Crystal record: CsLaAl2As2 (Pm)

This crystal was modelled from RbLaAl2As2 (Pm; itself made from BaSi2 by substitution) by replacing Rb by Cs.

VASP relaxed the cell in PBE, with PBE PAW potentials (Al, As, Cs_sv, La), a 450 eV cutoff, Gaussian smearing of 0.02 eV. That geometry also served for the hybrid HSE06@PBE (GPAW) and MS2 (GPAW).

Computing times, on virtual CPUs of a shared server
Method | k-points | One run
PBE (VASP) | 5×6×3 | not given
MS2 (GPAW) | 5×6×3 | 15 min on 2 CPUs
HSE06@PBE (GPAW) | 3×4×2 | 3 min on 2 CPUs
One run is the wall time to compute the 6-atom cell from scratch, at fixed geometry with those k-points, plus any analysis of its bands, orbitals and charges, which differs between methods.

The HSE06@PBE k-mesh misses a band edge, which was reached by a step of 0.26 eV along the PBE bands. In PBE, the valence edge lies off the points of symmetry and was only roughly located, which at times puts the hole mass 10% or more off. A review of the runs doubts the band gap from HSE06@PBE (GPAW), as the step to a band edge, which was taken from another method's bands, may not hold here.

The crystal is monoclinic, Pm (No. 6), with a = 5.679 Å, b = 4.160 Å, c = 9.118 Å, β = 102.1°. Its sites are Al 1a (0.666, 0, 0.548), 1b (0.563, 1/2, 0.339); As 1b (0.641, 1/2, 0.702), 1a (0.277, 0, 0.332); Cs 1a (0.750, 0, 0.036); La 1b (0.103, 1/2, 0.542).

Band gap (eV): PBE gives 0.31, HSE06@PBE gives 0.65, MS2 gives 0.46
Formation energy (eV/atom): PBE gives −0.498
Volume per atom (Å³): PBE gives 35.11
Harmonic-mean electron mass (m_e): PBE gives 0.585
Harmonic-mean hole mass (m_e): PBE gives 0.36

In PBE the gap is indirect. The machine-learned potential PET-OMAD-S has no result, as it relaxes the crystal to another structure.